Relaxed structures: TiWAl6

In TiWAl6, one Al atom in 18 (next to 8 Al, 2 Ti and 2 W) was replaced by Ga, Cd or In. All runs used one cell of 24 atoms, in which the atoms and the lattice relaxed.

Ga substituting for Al (next to 8 Al, 2 Ti and 2 W) in TiWAl6 (C2/m), 1 in 18, relaxed in r2SCAN (VASP):
24
Lattice="4.6081 -5.662 -0.0062 -4.6081 -5.662 0.0062 3.1242 0 -6.9509" pbc="T T T"
W 7.729 -5.662 -6.956
Al 0.445 -7.549 -6.071
Al 5.056 -5.662 -6.072
Al 0.445 -3.775 -6.071
Al 2.372 -9.433 -5.193
Al 2.375 -5.662 -5.2
Al 2.372 -1.891 -5.193
Al -0.348 -5.662 -4.351
Al 4.271 -7.553 -4.348
Al 4.271 -3.771 -4.348
Ti 1.556 -7.538 -3.469
Ti 6.169 -5.662 -3.481
Ti 1.556 -3.786 -3.469
Al -1.157 -7.551 -2.602
Al 3.475 -5.662 -2.609
Al -1.157 -3.772 -2.602
Al 0.75 -9.433 -1.754
Ga 0.772 -5.662 -1.775
Al 0.75 -1.891 -1.754
Al 2.685 -7.551 -0.873
Al -1.933 -5.662 -0.875
Al 2.685 -3.773 -0.873
W 0.001 -7.543 -0.004
W 0.001 -3.781 -0.004

Ga substituting for Al (next to 8 Al, 2 Ti and 2 W) in TiWAl6 (C2/m), 1 in 18, relaxed in PBEsol (VASP):
24
Lattice="4.6092 -5.6558 -0.0025 -4.6092 -5.6558 0.0025 3.1194 0 -6.9399" pbc="T T T"
W 7.726 -5.656 -6.941
Al 0.44 -7.54 -6.063
Al 5.052 -5.656 -6.062
Al 0.44 -3.771 -6.063
Al 2.363 -9.422 -5.185
Al 2.366 -5.656 -5.191
Al 2.363 -1.889 -5.185
Al 4.269 -7.544 -4.339
Al -0.35 -5.656 -4.343
Al 4.269 -3.767 -4.339
Ti 1.553 -7.529 -3.462
Ti 6.168 -5.656 -3.473
Ti 1.553 -3.782 -3.462
Al -1.158 -7.542 -2.601
Al 3.472 -5.656 -2.603
Al -1.158 -3.769 -2.601
Al 0.754 -9.423 -1.752
Ga 0.775 -5.656 -1.769
Al 0.754 -1.889 -1.752
Al 2.685 -7.542 -0.871
Al -1.932 -5.656 -0.876
Al 2.685 -3.77 -0.871
W 0.002 -7.535 -0.004
W 0.002 -3.777 -0.004

Cd substituting for Al (next to 8 Al, 2 Ti and 2 W) in TiWAl6 (C2/m), 1 in 18, relaxed in r2SCAN (VASP):
24
Lattice="4.6231 -5.7046 -0.0153 -4.6231 -5.7046 0.0153 3.1479 0 -7.0043" pbc="T T T"
W 3.122 -7.668 -6.952
W 3.122 -3.741 -6.952
Al 0.456 -7.615 -6.117
Al 5.066 -5.705 -6.122
Al 0.456 -3.794 -6.117
Al 2.392 -5.705 -5.255
Al 2.391 -9.539 -5.235
Al 2.391 -1.87 -5.235
Al 4.293 -7.615 -4.397
Al -0.321 -5.705 -4.407
Al 4.293 -3.794 -4.397
Ti 1.599 -7.648 -3.553
Ti 1.599 -3.762 -3.553
Ti -3.043 -5.705 -3.468
Al -1.154 -7.619 -2.608
Al 3.501 -5.705 -2.643
Al -1.154 -3.79 -2.608
Al 0.753 -9.493 -1.756
Cd 0.778 -5.705 -1.794
Al 0.753 -1.916 -1.756
Al 2.693 -7.615 -0.877
Al -1.94 -5.705 -0.855
Al 2.693 -3.795 -0.877
W 4.609 -5.705 -0.02

Cd substituting for Al (next to 8 Al, 2 Ti and 2 W) in TiWAl6 (C2/m), 1 in 18, relaxed in PBEsol (VASP):
24
Lattice="4.6228 -5.6959 -0.0118 -4.6228 -5.6959 0.0118 3.1425 0 -6.9909" pbc="T T T"
W 3.116 -7.659 -6.94
W 3.116 -3.733 -6.94
Al 0.452 -7.603 -6.107
Al 5.058 -5.696 -6.111
Al 0.452 -3.788 -6.107
Al 2.381 -9.527 -5.223
Al 2.383 -5.696 -5.245
Al 2.381 -1.864 -5.223
Al 4.29 -7.604 -4.384
Al -0.321 -5.696 -4.395
Al 4.29 -3.788 -4.384
Ti 1.598 -7.635 -3.546
Ti -3.046 -5.696 -3.464
Ti 1.598 -3.757 -3.546
Al -1.154 -7.605 -2.605
Al 3.495 -5.696 -2.637
Al -1.154 -3.787 -2.605
Al 0.758 -9.48 -1.754
Cd 0.777 -5.696 -1.788
Al 0.758 -1.912 -1.754
Al 2.69 -7.6 -0.876
Al -1.936 -5.696 -0.857
Al 2.69 -3.792 -0.876
W 4.609 -5.696 -0.017

In substituting for Al (next to 8 Al, 2 Ti and 2 W) in TiWAl6 (C2/m), 1 in 18, relaxed in r2SCAN (VASP):
24
Lattice="4.6298 -5.7095 -0.0131 -4.6298 -5.7095 0.0131 3.1492 0 -7.0076" pbc="T T T"
W 3.129 -7.665 -6.967
W 3.129 -3.754 -6.967
Al 0.456 -7.623 -6.116
Al 5.089 -5.71 -6.099
Al 0.456 -3.796 -6.116
Al 2.396 -5.71 -5.25
Al 2.391 -9.538 -5.233
Al 2.391 -1.881 -5.233
Al 4.297 -7.623 -4.393
Al -0.339 -5.71 -4.421
Al 4.297 -3.796 -4.393
Ti 1.594 -7.641 -3.544
Ti -3.05 -5.71 -3.478
Ti 1.594 -3.778 -3.544
Al 3.526 -5.71 -2.651
Al -1.175 -7.634 -2.628
Al -1.175 -3.785 -2.628
Al 0.754 -9.504 -1.765
In 0.777 -5.71 -1.791
Al 0.754 -1.915 -1.765
Al 2.714 -7.632 -0.869
Al -1.97 -5.71 -0.859
Al 2.714 -3.787 -0.869
W 4.618 -5.71 -0.017

In substituting for Al (next to 8 Al, 2 Ti and 2 W) in TiWAl6 (C2/m), 1 in 18, relaxed in PBEsol (VASP):
24
Lattice="4.6295 -5.7054 -0.0081 -4.6295 -5.7054 0.0081 3.1414 0 -6.9885" pbc="T T T"
W 3.121 -7.669 -6.948
W 3.121 -3.742 -6.948
Al 0.45 -7.617 -6.101
Al 5.08 -5.705 -6.082
Al 0.45 -3.794 -6.101
Al 2.379 -9.534 -5.217
Al 2.386 -5.705 -5.241
Al 2.379 -1.877 -5.217
Al 4.292 -7.618 -4.377
Al -0.342 -5.705 -4.408
Al 4.292 -3.793 -4.377
Ti 1.59 -7.635 -3.534
Ti -3.053 -5.705 -3.473
Ti 1.59 -3.776 -3.534
Al -1.176 -7.627 -2.623
Al 3.519 -5.705 -2.642
Al -1.176 -3.784 -2.623
Al 0.758 -9.499 -1.761
In 0.776 -5.705 -1.781
Al 0.758 -1.912 -1.761
Al 2.711 -7.623 -0.866
Al -1.968 -5.705 -0.86
Al 2.711 -3.787 -0.866
W 4.618 -5.705 -0.013
